Relaxed structures: InGaPAs

Films of InGaPAs with (010) faces were cut to different thicknesses. Each has the bulk's composition, and bare surfaces. Indices refer to the conventional cell of the ordered crystal (Pmm2). On the tetragonal axes of the simpler crystal in which P and As aren't told apart, (010) is of the type {100}. The in-plane lattice was held at the bulk's, and all atoms relaxed.

InGaPAs (Pmm2), relaxed in HSE06:
{"group": "Pmm2", "cell": {"a": 4.074, "b": 4.085, "c": 11.646}, "sites": [["As", "1b", 0, 0.5, 0.1017], ["As", "1c", 0.5, 0, 0.3791], ["Ga", "1a", 0, 0, 0.9827], ["Ga", "1d", 0.5, 0.5, 0.759], ["In", "1a", 0, 0, 0.5177], ["In", "1d", 0.5, 0.5, 0.2412], ["P", "1b", 0, 0.5, 0.648], ["P", "1c", 0.5, 0, 0.8706]]}

InGaPAs (Pmm2), relaxed in PBEsol:
{"group": "Pmm2", "cell": {"a": 4.056, "b": 4.068, "c": 11.597}, "sites": [["As", "1b", 0, 0.5, 0.101], ["As", "1c", 0.5, 0, 0.3792], ["Ga", "1a", 0, 0, 0.9821], ["Ga", "1d", 0.5, 0.5, 0.7593], ["In", "1a", 0, 0, 0.5182], ["In", "1d", 0.5, 0.5, 0.2409], ["P", "1b", 0, 0.5, 0.6488], ["P", "1c", 0.5, 0, 0.8704]]}

The (010) surface of InGaPAs (Pmm2), 6.1 Å film, relaxed in HSE06:
12
Lattice="4.0736 0 0 0 11.6463 0 0 0 17.0688" pbc="T T F"
As 0 10.517 6.249
P 0 4.079 6.297
In 2.037 9.05 6.801
Ga 2.037 2.997 6.897
P 2.037 1.283 8.534
In 0 5.402 8.534
As 2.037 7.066 8.534
Ga 0 11.575 8.534
Ga 2.037 2.997 10.171
In 2.037 9.05 10.268
P 0 4.079 10.772
As 0 10.517 10.82

The (010) surface of InGaPAs (Pmm2), 6.1 Å film, relaxed in PBEsol:
12
Lattice="4.0563 0 0 0 11.5971 0 0 0 17.0688" pbc="T T F"
As 0 10.507 6.243
P 0 4.056 6.281
In 2.028 9.034 6.843
Ga 2.028 2.987 6.92
P 2.028 1.268 8.534
In 0 5.305 8.534
As 2.028 7.025 8.534
Ga 0 11.513 8.534
Ga 2.028 2.987 10.149
In 2.028 9.034 10.226
P 0 4.056 10.788
As 0 10.507 10.826

The (010) surface of InGaPAs (Pmm2), 6.1 Å film, relaxed in r2SCAN:
12
Lattice="4.0675 0 0 0 11.6463 0 0 0 17.0688" pbc="T T F"
P 0 4.069 6.292
As 0 10.528 6.254
In 2.034 9.055 6.804
Ga 2.034 2.994 6.898
P 2.034 1.286 8.534
In 0 5.392 8.534
As 2.034 7.062 8.534
Ga 0 11.579 8.534
Ga 2.034 2.994 10.171
In 2.034 9.055 10.265
P 0 4.069 10.777
As 0 10.528 10.815

The (010) surface of InGaPAs (Pmm2), 10.2 Å film, relaxed in HSE06:
20
Lattice="4.0736 0 0 0 11.6463 0 0 0 21.1376" pbc="T T F"
P 0 4.034 6.287
As 0 10.652 6.262
In 2.037 9.213 6.869
Ga 2.037 3.019 6.989
In 0 5.497 8.393
As 2.037 7.129 8.412
Ga 0 0.052 8.514
P 2.037 1.362 8.641
Ga 2.037 2.769 10.569
P 0 4.097 10.569
In 2.037 8.647 10.569
As 0 10.298 10.569
P 2.037 1.362 12.497
Ga 0 0.052 12.624
In 0 5.497 12.745
As 2.037 7.129 12.725
Ga 2.037 3.019 14.149
In 2.037 9.213 14.268
P 0 4.034 14.851
As 0 10.652 14.875

The (010) surface of InGaPAs (Pmm2), 10.2 Å film, relaxed in PBEsol:
20
Lattice="4.0563 0 0 0 11.5971 0 0 0 21.1376" pbc="T T F"
P 0 4.015 6.286
As 0 10.632 6.275
In 2.028 9.194 6.908
Ga 2.028 3.011 7.014
In 0 5.456 8.4
As 2.028 7.089 8.415
Ga 0 0.051 8.528
P 2.028 1.351 8.654
Ga 2.028 2.754 10.569
P 0 4.069 10.569
In 2.028 8.601 10.569
As 0 10.252 10.569
P 2.028 1.351 12.484
Ga 0 0.051 12.61
In 0 5.456 12.737
As 2.028 7.089 12.722
Ga 2.028 3.011 14.124
In 2.028 9.194 14.229
P 0 4.015 14.851
As 0 10.632 14.863

The (010) surface of InGaPAs (Pmm2), 10.2 Å film, relaxed in r2SCAN:
20
Lattice="4.0675 0 0 0 11.6463 0 0 0 21.1376" pbc="T T F"
P 0 4.017 6.285
As 0 10.672 6.274
In 2.034 9.227 6.876
Ga 2.034 3.011 6.993
In 0 5.49 8.389
As 2.034 7.128 8.406
Ga 0 0.056 8.524
P 2.034 1.363 8.648
Ga 2.034 2.768 10.569
P 0 4.092 10.569
In 2.034 8.642 10.569
As 0 10.298 10.569
P 2.034 1.363 12.49
Ga 0 0.056 12.613
In 0 5.49 12.748
As 2.034 7.128 12.732
Ga 2.034 3.011 14.144
In 2.034 9.227 14.261
P 0 4.017 14.852
As 0 10.672 14.864

The (010) surface of InGaPAs (Pmm2), 14.2 Å film, relaxed in HSE06:
28
Lattice="4.0736 0 0 0 11.6463 0 0 0 25.2064" pbc="T T F"
P 0 4.049 6.276
As 0 10.685 6.254
In 2.037 9.24 6.848
Ga 2.037 3.049 7.003
In 0 5.526 8.371
As 2.037 7.163 8.399
Ga 0 0.099 8.497
P 2.037 1.394 8.662
P 0 4.078 10.529
In 2.037 8.725 10.539
Ga 2.037 2.767 10.621
As 0 10.359 10.553
Ga 0 0.101 12.603
P 2.037 1.427 12.603
In 0 5.545 12.603
As 2.037 7.15 12.603
Ga 2.037 2.767 14.586
P 0 4.078 14.677
In 2.037 8.725 14.667
As 0 10.359 14.654
P 2.037 1.394 16.544
Ga 0 0.099 16.71
In 0 5.526 16.835
As 2.037 7.163 16.808
Ga 2.037 3.049 18.204
In 2.037 9.24 18.359
P 0 4.049 18.93
As 0 10.685 18.953

The (010) surface of InGaPAs (Pmm2), 14.2 Å film, relaxed in PBEsol:
28
Lattice="4.0563 0 0 0 11.5971 0 0 0 25.2064" pbc="T T F"
P 0 4.034 6.282
As 0 10.662 6.276
In 2.028 9.216 6.894
Ga 2.028 3.044 7.034
In 0 5.482 8.391
As 2.028 7.121 8.412
Ga 0 0.103 8.515
P 2.028 1.388 8.684
P 0 4.049 10.54
In 2.028 8.686 10.54
Ga 2.028 2.75 10.633
As 0 10.32 10.559
Ga 0 0.099 12.603
P 2.028 1.416 12.603
In 0 5.517 12.603
As 2.028 7.12 12.603
Ga 2.028 2.75 14.574
As 0 10.32 14.648
P 0 4.049 14.666
In 2.028 8.686 14.666
P 2.028 1.388 16.522
Ga 0 0.103 16.691
In 0 5.482 16.815
As 2.028 7.121 16.795
Ga 2.028 3.044 18.172
In 2.028 9.216 18.313
P 0 4.034 18.925
As 0 10.662 18.931

The (010) surface of InGaPAs (Pmm2), 14.2 Å film, relaxed in r2SCAN:
28
Lattice="4.0675 0 0 0 11.6463 0 0 0 25.2064" pbc="T T F"
P 0 4.035 6.277
As 0 10.704 6.269
In 2.034 9.252 6.856
Ga 2.034 3.042 7.009
In 0 5.518 8.373
As 2.034 7.162 8.395
Ga 0 0.105 8.51
P 2.034 1.397 8.671
P 0 4.069 10.533
In 2.034 8.725 10.538
Ga 2.034 2.763 10.625
As 0 10.365 10.557
Ga 0 0.101 12.603
P 2.034 1.425 12.603
In 0 5.543 12.603
As 2.034 7.151 12.603
Ga 2.034 2.763 14.581
As 0 10.365 14.649
P 0 4.069 14.673
In 2.034 8.725 14.668
P 2.034 1.397 16.535
Ga 0 0.105 16.696
In 0 5.518 16.834
As 2.034 7.162 16.812
Ga 2.034 3.042 18.197
In 2.034 9.252 18.35
P 0 4.035 18.93
As 0 10.704 18.937

The (010) surface of InGaPAs (Pmm2), 18.3 Å film, relaxed in HSE06:
36
Lattice="4.0736 0 0 0 11.6463 0 0 0 29.2752" pbc="T T F"
P 0 4.049 6.269
As 0 10.715 6.252
In 2.037 9.266 6.836
Ga 2.037 3.054 7.006
In 0 5.541 8.353
As 2.037 7.178 8.372
Ga 0 0.116 8.502
P 2.037 1.41 8.677
P 0 4.101 10.518
In 2.037 8.728 10.522
As 0 10.365 10.548
Ga 2.037 2.792 10.632
Ga 0 0.13 12.581
P 2.037 1.446 12.615
In 0 5.564 12.59
As 2.037 7.173 12.598
Ga 2.037 2.746 14.638
P 0 4.043 14.638
In 2.037 8.794 14.638
As 0 10.413 14.638
Ga 0 0.13 16.694
P 2.037 1.446 16.66
In 0 5.564 16.685
As 2.037 7.173 16.677
Ga 2.037 2.792 18.643
As 0 10.365 18.728
P 0 4.101 18.757
In 2.037 8.728 18.754
P 2.037 1.41 20.598
Ga 0 0.116 20.773
In 0 5.541 20.922
As 2.037 7.178 20.903
Ga 2.037 3.054 22.269
In 2.037 9.266 22.439
P 0 4.049 23.006
As 0 10.715 23.023

The (010) surface of InGaPAs (Pmm2), 18.3 Å film, relaxed in PBEsol:
36
Lattice="4.0563 0 0 0 11.5971 0 0 0 29.2752" pbc="T T F"
P 0 4.029 6.284
As 0 10.696 6.284
In 2.028 9.246 6.89
Ga 2.028 3.047 7.049
In 0 5.498 8.379
As 2.028 7.138 8.39
Ga 0 0.12 8.533
P 2.028 1.404 8.712
P 0 4.075 10.536
In 2.028 8.686 10.53
As 0 10.322 10.564
Ga 2.028 2.779 10.654
Ga 0 0.133 12.586
P 2.028 1.438 12.624
In 0 5.534 12.602
As 2.028 7.141 12.609
Ga 2.028 2.726 14.638
P 0 4.012 14.638
In 2.028 8.764 14.638
As 0 10.38 14.638
Ga 0 0.133 16.69
P 2.028 1.438 16.651
In 0 5.534 16.673
As 2.028 7.141 16.666
Ga 2.028 2.779 18.621
P 0 4.075 18.739
In 2.028 8.686 18.745
As 0 10.322 18.711
P 2.028 1.404 20.563
Ga 0 0.12 20.742
In 0 5.498 20.896
As 2.028 7.138 20.885
Ga 2.028 3.047 22.226
In 2.028 9.246 22.385
P 0 4.029 22.991
As 0 10.696 22.991

The (010) surface of InGaPAs (Pmm2), 18.3 Å film, relaxed in r2SCAN:
36
Lattice="4.0675 0 0 0 11.6463 0 0 0 29.2752" pbc="T T F"
P 0 4.032 6.273
As 0 10.736 6.272
In 2.034 9.279 6.847
Ga 2.034 3.047 7.017
In 0 5.533 8.356
As 2.034 7.177 8.369
Ga 0 0.122 8.52
P 2.034 1.413 8.691
P 0 4.094 10.524
In 2.034 8.727 10.522
Ga 2.034 2.79 10.64
As 0 10.369 10.556
Ga 0 0.132 12.584
P 2.034 1.445 12.618
In 0 5.56 12.595
As 2.034 7.174 12.601
Ga 2.034 2.739 14.638
P 0 4.031 14.638
In 2.034 8.8 14.638
As 0 10.423 14.638
Ga 0 0.132 16.692
P 2.034 1.445 16.657
In 0 5.56 16.681
As 2.034 7.174 16.674
Ga 2.034 2.79 18.635
As 0 10.369 18.719
P 0 4.094 18.751
In 2.034 8.727 18.753
P 2.034 1.413 20.585
Ga 0 0.122 20.755
In 0 5.533 20.919
As 2.034 7.177 20.906
Ga 2.034 3.047 22.259
In 2.034 9.279 22.428
P 0 4.032 23.002
As 0 10.736 23.003
